Relaxed structures: CsSrBi

Films of CsSrBi were cut with (100) or (101) faces. Each has the bulk's composition, and bare surfaces. Indices refer to the conventional cell of the ordered crystal (P4/nmm). The in-plane lattice was held at the bulk's, and all atoms relaxed.

The (100) surface of CsSrBi (P4/nmm), 11.4 Å film, relaxed in HSE06 (VASP):
12
Lattice="5.7993 0 0 0 9.0464 0 0 0 21.5706" pbc="T T F"
Cs 2.9 3.087 6.546
Sr 0 8.275 6.499
Bi 2.9 6.816 6.797
Bi 0 1.565 9.017
Sr 2.9 8.88 9.39
Cs 0 5.499 9.525
Cs 2.9 3.548 12.046
Sr 0 0.167 12.181
Bi 2.9 7.481 12.554
Bi 0 2.231 14.773
Cs 0 5.959 15.025
Sr 2.9 0.772 15.071

The (100) surface of CsSrBi (P4/nmm), 11.4 Å film, relaxed in PBEsol (VASP):
12
Lattice="5.7135 0 0 0 8.8959 0 0 0 21.5706" pbc="T T F"
Sr 0 8.191 6.532
Cs 2.857 3.052 6.627
Bi 2.857 6.718 6.848
Bi 0 1.59 9.053
Sr 2.857 8.751 9.416
Cs 0 5.449 9.556
Cs 2.857 3.447 12.015
Sr 0 0.145 12.155
Bi 2.857 7.306 12.517
Bi 0 2.178 14.723
Cs 0 5.844 14.943
Sr 2.857 0.705 15.038

The (100) surface of CsSrBi (P4/nmm), 11.4 Å film, relaxed in r2SCAN (VASP):
12
Lattice="5.7986 0 0 0 9.0314 0 0 0 21.5706" pbc="T T F"
Cs 2.899 3.066 6.522
Sr 0 8.243 6.502
Bi 2.899 6.796 6.822
Bi 0 1.557 9.015
Sr 2.899 8.871 9.397
Cs 0 5.483 9.564
Cs 2.899 3.548 12.007
Sr 0 0.16 12.174
Bi 2.899 7.474 12.555
Bi 0 2.235 14.749
Cs 0 5.965 15.048
Sr 2.899 0.789 15.068

The (101) surface of CsSrBi (P4/nmm), 9.6 Å film, relaxed in HSE06 (VASP):
12
Lattice="10.7456 0 0 0 5.7993 0 0 0 21.4852" pbc="T T F"
Cs 1.086 0 6.766
Sr 7.451 0 7.097
Bi 9.062 2.9 7.85
Bi 4.477 0 8.636
Sr 5.97 2.9 9.425
Cs 1.693 2.9 10.246
Cs 8.81 0 11.24
Sr 4.533 0 12.06
Bi 6.025 2.9 12.849
Bi 1.441 0 13.635
Sr 3.052 2.9 14.389
Cs 9.416 2.9 14.719

The (101) surface of CsSrBi (P4/nmm), 9.6 Å film, relaxed in PBEsol (VASP):
12
Lattice="10.5727 0 0 0 5.7135 0 0 0 21.4852" pbc="T T F"
Cs 1.056 0 6.848
Sr 7.332 0 7.128
Bi 8.943 2.857 7.914
Bi 4.386 0 8.657
Sr 5.882 2.857 9.445
Cs 1.668 2.857 10.268
Cs 8.666 0 11.217
Sr 4.451 0 12.04
Bi 5.948 2.857 12.828
Bi 1.391 0 13.572
Sr 3.002 2.857 14.357
Cs 9.278 2.857 14.638

The (101) surface of CsSrBi (P4/nmm), 9.6 Å film, relaxed in r2SCAN (VASP):
12
Lattice="10.7327 0 0 0 5.7986 0 0 0 21.4852" pbc="T T F"
Cs 1.099 0 6.762
Sr 7.448 0 7.095
Bi 9.051 2.899 7.854
Bi 4.479 0 8.647
Sr 5.965 2.899 9.422
Cs 1.681 2.899 10.239
Cs 8.809 0 11.246
Sr 4.525 0 12.063
Bi 6.011 2.899 12.838
Bi 1.439 0 13.631
Sr 3.042 2.899 14.39
Cs 9.391 2.899 14.723
